Relaxed structures: HfZrS2Te2

Sheets with different numbers of (100) layers were taken from layered HfZrS2Te2, stacked as in the bulk. Indices refer to the conventional cell of the ordered crystal (Pm). On the hexagonal axes of the simpler crystal in which Zr and Hf aren't told apart, (100) is of the type {0001}. Each sheet stands free in vacuum, and its atoms and in-plane lattice relaxed.

A sheet of HfZrS2Te2 (Pm), 1 layer, relaxed in PBE+D3(BJ) (VASP):
6
Lattice="6.5137 0 0 0 3.7651 0 0 0 16.2599" pbc="T T F"
Te 2.177 0 6.5
Te 5.425 1.883 6.503
Zr -0.001 0 8.439
Hf 3.25 1.883 8.426
S 4.312 0 9.732
S 1.121 1.883 9.75

A sheet of HfZrS2Te2 (Pm), 2 layers, relaxed in PBE+D3(BJ) (VASP):
12
Lattice="6.4964 0 0 0 3.7557 0 0 0 22.4873" pbc="T T F"
Te 2.172 0 6.48
Te 5.413 1.878 6.483
Zr 0.002 0 8.421
Hf 3.245 1.878 8.404
S 4.302 0 9.721
S 1.12 1.878 9.74
Te 2.175 0 12.744
Te 5.413 1.878 12.745
Zr 0.003 0 14.678
Hf 3.245 1.878 14.67
S 4.305 0 15.982
S 1.118 1.878 15.998
